Relaxed structures: Mo3IrPt2

Films of Mo3IrPt2 were cut with (001) or (100) faces. Each has the bulk's composition, and bare surfaces. Indices refer to the conventional cell of the ordered crystal (P2/m). The in-plane lattice was held at the bulk's, and all atoms relaxed.

Mo3IrPt2 (P2/m), relaxed in r2SCAN:
{"group": "P2/m", "cell": {"a": 4.901, "b": 2.743, "c": 13.372, "beta": 90.05}, "sites": [["Ir", "2n", 0.3263, 0.5, 0.4168], ["Mo", "2m", 0.1634, 0, 0.9165], ["Mo", "2m", 0.166, 0, 0.2536], ["Mo", "2m", 0.1708, 0, 0.58], ["Pt", "2n", 0.3333, 0.5, 0.7494], ["Pt", "2n", 0.3351, 0.5, 0.0838]]}

Mo3IrPt2 (P2/m), relaxed in PBEsol:
{"group": "P2/m", "cell": {"a": 4.869, "b": 2.731, "c": 13.308, "beta": 90.05}, "sites": [["Ir", "2n", 0.3268, 0.5, 0.4168], ["Mo", "2m", 0.1643, 0, 0.9165], ["Mo", "2m", 0.1664, 0, 0.2534], ["Mo", "2m", 0.171, 0, 0.5802], ["Pt", "2n", 0.3334, 0.5, 0.7494], ["Pt", "2n", 0.3346, 0.5, 0.0837]]}

The (001) surface of Mo3IrPt2 (P2/m), 13.3 Å film, relaxed in r2SCAN:
12
Lattice="4.9009 0 0 0 2.7427 0 0 0 24.0874" pbc="T T F"
Pt 1.57 1.371 6.477
Mo 4.112 0 6.569
Mo 0.816 0 8.681
Pt 3.27 1.371 8.725
Ir 1.597 1.371 10.912
Mo 4.061 0 11.019
Mo 0.828 0 13.068
Ir 3.293 1.371 13.175
Mo 4.074 0 15.406
Pt 1.619 1.371 15.362
Mo 0.777 0 17.518
Pt 3.32 1.371 17.61

The (001) surface of Mo3IrPt2 (P2/m), 13.3 Å film, relaxed in PBEsol:
12
Lattice="4.8685 0 0 0 2.7307 0 0 0 24.0874" pbc="T T F"
Pt 1.553 1.365 6.512
Mo 4.075 0 6.586
Mo 0.806 0 8.701
Pt 3.242 1.365 8.741
Ir 1.587 1.365 10.921
Mo 4.033 0 11.015
Mo 0.824 0 13.073
Ir 3.27 1.365 13.167
Pt 1.615 1.365 15.347
Mo 4.051 0 15.386
Mo 0.782 0 17.502
Pt 3.304 1.365 17.576

The (100) surface of Mo3IrPt2 (P2/m), 9.7 Å film, relaxed in r2SCAN:
24
Lattice="2.7427 0 0 0 13.3715 0 0 0 21.1272" pbc="T T F"
Pt 1.371 3.358 6.599
Pt 1.371 12.226 6.585
Ir 1.371 7.806 6.662
Mo 0 1.103 7.258
Mo 0 5.622 7.297
Mo 0 9.984 7.282
Mo 0 3.379 8.918
Mo 0 12.261 8.9
Mo 0 7.746 8.961
Pt 1.371 1.121 9.741
Ir 1.371 5.567 9.711
Pt 1.371 10.013 9.737
Pt 1.371 3.346 11.39
Ir 1.371 7.792 11.416
Pt 1.371 12.238 11.386
Mo 0 1.098 12.227
Mo 0 5.613 12.166
Mo 0 9.98 12.209
Mo 0 3.375 13.845
Mo 0 7.737 13.83
Mo 0 12.256 13.869
Pt 1.371 1.132 14.542
Ir 1.371 5.553 14.466
Pt 1.371 10.001 14.528

The (100) surface of Mo3IrPt2 (P2/m), 9.7 Å film, relaxed in PBEsol:
24
Lattice="2.7307 0 0 0 13.3082 0 0 0 21.1272" pbc="T T F"
Pt 1.365 3.338 6.628
Pt 1.365 12.168 6.62
Ir 1.365 7.765 6.684
Mo 0 1.097 7.276
Mo 0 5.59 7.315
Mo 0 9.933 7.299
Mo 0 3.361 8.931
Mo 0 12.202 8.917
Mo 0 7.714 8.97
Pt 1.365 1.114 9.748
Ir 1.365 5.541 9.718
Pt 1.365 9.965 9.744
Pt 1.365 3.331 11.383
Ir 1.365 7.754 11.409
Pt 1.365 12.181 11.379
Mo 0 1.094 12.21
Mo 0 5.582 12.157
Mo 0 9.935 12.196
Mo 0 3.363 13.828
Mo 0 7.706 13.812
Mo 0 12.198 13.851
Ir 1.365 5.531 14.443
Pt 1.365 1.128 14.507
Pt 1.365 9.957 14.499
